Relaxed structures: Ni2GeO4

In Ni2GeO4, one O atom in 16 was replaced by H or Br. All runs used one cell of 28 atoms, in which the atoms and the lattice relaxed.

Ni2GeO4 (started in Fd-3m), spin-polarized, relaxed in r2SCANh:
{"group": "I4_1/amd", "origin": 2, "cell": {"a": 5.801, "c": 8.206}, "sites": [["Ge", "4a", 0, 0.25, 0.875], ["Ni", "8d", 0, 0, 0.5], ["O", "16h", 0, 0.0005, 0.7502]]}

H substituting for O in Ni2GeO4 (Fd-3m), 1 in 16, spin-polarized, relaxed in r2SCAN:
28
Lattice="4.1546 0.1 4.1546 4.075 0 -4.075 0.0999 8.2337 0.0999" pbc="T T T"
O 3.098 1.09 -2.967
O 1.108 1.09 -0.977
O 3.118 3.116 -0.957
O 5.147 5.164 -0.977
Ni 3.13 1.047 -0.945
O 5.2 1.008 -0.94
O 3.131 7.209 -0.944
Ni 5.231 7.167 -0.942
Ge 0.054 0.08 0.054
Ge 4.147 4.134 0.072
Ni 1.045 5.158 1.045
O 3.134 1.008 1.125
Ni 5.19 1.084 1.115
O 1.078 3.099 1.078
O 5.189 3.148 1.114
Ni 7.244 3.208 1.13
O 3.098 5.164 1.072
O 7.232 5.282 1.077
O 5.206 7.275 1.131
O 1.153 7.209 1.153
Ni 3.133 7.167 1.156
Ge 2.121 2.087 2.121
Ge 6.253 6.291 2.178
O 3.143 3.134 3.143
Ni 3.077 5.243 3.077
Ni 5.205 3.208 3.169
O 5.152 5.282 3.157
H 3.399 7.503 3.399

H substituting for O in Ni2GeO4 (Fd-3m), 1 in 16, spin-polarized, relaxed in PBEsol:
28
Lattice="4.132 0.0829 4.132 4.0632 0 -4.0632 0.0829 8.1951 0.0829" pbc="T T T"
O 3.072 1.084 -2.96
Ni 3.112 1.039 -0.951
O 1.103 1.084 -0.991
O 3.091 3.09 -0.972
O 5.14 5.157 -0.998
Ni 5.214 7.137 -0.959
O 5.165 0.986 -0.935
O 3.133 7.19 -0.93
Ge 0.024 0.046 0.024
Ge 4.129 4.117 0.066
Ni 1.032 5.132 1.032
O 7.204 5.232 1.046
O 3.128 0.986 1.101
Ni 5.165 1.068 1.102
O 1.055 3.094 1.055
O 5.175 3.115 1.112
Ni 7.21 3.173 1.112
O 3.066 5.157 1.077
O 1.142 7.157 1.142
O 5.161 7.238 1.098
Ni 3.104 7.137 1.151
Ge 2.106 2.072 2.106
Ge 6.219 6.251 2.156
O 3.136 3.135 3.136
Ni 5.175 3.173 3.147
Ni 3.06 5.225 3.06
O 5.109 5.232 3.141
H 3.298 7.365 3.298

H substituting for O in Ni2GeO4 (Fd-3m), 1 in 16, spin-polarized, relaxed in r2SCAN+rVV10:
28
Lattice="4.1411 0.0975 4.1411 4.0636 0 -4.0636 0.0974 8.2082 0.0974" pbc="T T T"
O 3.088 1.085 -2.959
O 1.104 1.085 -0.975
O 3.107 3.105 -0.957
O 5.132 5.149 -0.977
Ni 3.121 1.043 -0.942
O 5.184 1.003 -0.938
Ni 5.218 7.146 -0.941
O 3.125 7.189 -0.938
Ge 0.046 0.072 0.046
Ge 4.134 4.121 0.071
Ni 1.041 5.142 1.041
O 3.126 1.003 1.121
Ni 5.175 1.079 1.111
O 1.073 3.091 1.073
O 5.174 3.137 1.111
Ni 7.222 3.196 1.124
O 3.087 5.149 1.069
O 7.21 5.264 1.07
O 1.147 7.184 1.147
O 5.189 7.251 1.125
Ni 3.122 7.146 1.155
Ge 2.114 2.081 2.114
Ge 6.235 6.271 2.172
O 3.133 3.128 3.133
Ni 3.067 5.23 3.067
O 5.134 5.264 3.146
Ni 5.187 3.196 3.158
H 3.373 7.46 3.373

H substituting for O in Ni2GeO4 (Fd-3m), 1 in 16, spin-polarized, relaxed in r2SCANh:
28
Lattice="4.1488 0.1048 4.1488 4.0663 0 -4.0663 0.1047 8.2239 0.1047" pbc="T T T"
O 3.098 1.091 -2.958
O 1.109 1.091 -0.969
O 5.133 5.153 -0.969
Ni 3.127 1.047 -0.939
O 5.196 1.011 -0.938
O 3.116 3.115 -0.95
O 3.123 7.197 -0.943
Ni 5.22 7.157 -0.936
Ge 0.06 0.09 0.06
Ge 4.14 4.128 0.074
Ni 1.046 5.154 1.046
O 3.128 1.011 1.129
Ni 5.183 1.086 1.117
O 1.082 3.094 1.082
O 5.178 3.15 1.112
Ni 7.233 3.21 1.133
O 3.098 5.153 1.067
O 7.219 5.283 1.083
O 5.204 7.267 1.138
O 1.153 7.206 1.153
Ni 3.131 7.157 1.154
Ge 2.119 2.086 2.119
Ge 6.245 6.287 2.179
O 3.137 3.127 3.137
Ni 3.071 5.231 3.071
Ni 5.199 3.21 3.167
O 5.149 5.283 3.153
H 3.412 7.521 3.412

Br substituting for O in Ni2GeO4 (Fd-3m), 1 in 16, spin-polarized, relaxed in r2SCAN:
28
Lattice="4.1986 0.0388 4.1986 4.1726 0 -4.1726 0.0387 8.3845 0.0387" pbc="T T T"
O 3.089 1.153 -3.038
O 1.135 1.153 -1.084
O 3.075 7.306 -1.097
Ni 3.152 1.121 -1.02
O 5.202 1.066 -0.977
O 3.143 3.175 -1.029
O 5.216 5.212 -1.031
Ni 5.097 7.285 -1.013
Ge 4.184 4.175 0.012
Ge 0.502 0.52 0.502
Ni 3.16 7.285 0.924
O 3.196 1.066 1.03
Ni 1.042 5.23 1.042
O 3.142 5.212 1.043
Ni 5.244 1.069 1.071
O 1.055 3.188 1.055
O 5.229 3.17 1.057
Ni 7.309 3.202 1.089
O 7.317 5.23 1.073
O 1.146 7.278 1.146
O 5.223 7.327 1.051
Ge 2.075 2.059 2.075
Ge 6.254 6.276 2.081
O 3.131 3.073 3.131
Ni 5.262 3.202 3.136
Ni 3.117 5.065 3.117
O 5.246 5.23 3.144
Br 3.286 7.443 3.286

Br substituting for O in Ni2GeO4 (Fd-3m), 1 in 16, spin-polarized, relaxed in PBEsol:
28
Lattice="4.1842 0.0408 4.1842 4.155 0 -4.155 0.0407 8.3562 0.0407" pbc="T T T"
O 3.052 1.163 -3.02
O 1.135 1.163 -1.103
O 3.076 7.305 -1.079
O 5.167 1.048 -0.988
Ni 3.131 1.111 -1.024
O 3.12 3.152 -1.035
O 5.214 5.205 -1.037
Ni 5.084 7.266 -1.008
Ge 4.17 4.164 0.015
Ge 0.478 0.497 0.478
Ni 3.147 7.266 0.929
O 3.167 1.048 1.012
O 1.042 3.156 1.042
Ni 1.044 5.205 1.044
O 5.197 7.331 1.042
Ni 5.215 1.068 1.06
O 5.221 3.14 1.066
Ni 7.286 3.193 1.094
O 3.118 5.205 1.059
O 7.31 5.205 1.065
O 1.154 7.233 1.154
Ge 2.09 2.072 2.09
Ge 6.234 6.264 2.079
Ni 5.249 3.193 3.131
Ni 3.12 5.067 3.12
O 3.151 3.084 3.151
O 5.22 5.205 3.155
Br 3.269 7.415 3.269

Br substituting for O in Ni2GeO4 (Fd-3m), 1 in 16, spin-polarized, relaxed in r2SCAN+rVV10:
28
Lattice="4.1859 0.039 4.1859 4.1596 0 -4.1596 0.0389 8.357 0.0389" pbc="T T T"
O 3.076 1.147 -3.03
O 1.129 1.147 -1.084
O 3.065 7.287 -1.094
Ni 3.141 1.114 -1.018
O 5.185 1.06 -0.971
O 3.132 3.163 -1.027
O 5.201 5.197 -1.028
Ni 5.082 7.264 -1.01
Ge 4.172 4.161 0.012
Ge 0.503 0.521 0.503
Ni 3.15 7.264 0.923
O 3.189 1.06 1.026
Ni 1.039 5.213 1.039
O 3.131 5.197 1.042
O 5.205 7.306 1.045
Ni 5.227 1.064 1.067
O 1.052 3.18 1.052
O 5.215 3.158 1.055
Ni 7.287 3.191 1.086
O 7.296 5.212 1.069
O 1.142 7.251 1.142
Ge 2.07 2.052 2.07
Ge 6.234 6.257 2.074
O 3.125 3.063 3.125
Ni 5.245 3.191 3.128
Ni 3.109 5.051 3.109
O 5.229 5.212 3.136
Br 3.279 7.422 3.279

Br substituting for O in Ni2GeO4 (Fd-3m), 1 in 16, spin-polarized, relaxed in r2SCANh:
28
Lattice="4.1895 0.0427 4.1895 4.1621 0 -4.1621 0.0426 8.366 0.0426" pbc="T T T"
O 3.087 1.144 -3.034
O 1.128 1.144 -1.076
O 3.069 7.286 -1.094
Ni 3.147 1.122 -1.015
O 5.196 1.069 -0.966
O 3.14 3.172 -1.022
O 5.2 5.201 -1.022
Ni 5.087 7.271 -1.007
Ge 4.175 4.166 0.013
Ge 0.509 0.529 0.509
Ni 3.155 7.271 0.924
O 3.196 1.069 1.034
Ni 1.041 5.22 1.041
O 3.14 5.201 1.038
Ni 5.234 1.07 1.072
O 1.058 3.189 1.058
O 5.216 3.171 1.054
Ni 7.293 3.198 1.088
O 7.297 5.224 1.077
O 1.142 7.269 1.142
O 5.216 7.308 1.053
Ge 2.067 2.051 2.067
Ge 6.242 6.267 2.08
O 3.118 3.065 3.118
Ni 5.25 3.198 3.131
Ni 3.108 5.053 3.108
O 5.239 5.224 3.135
Br 3.287 7.431 3.287
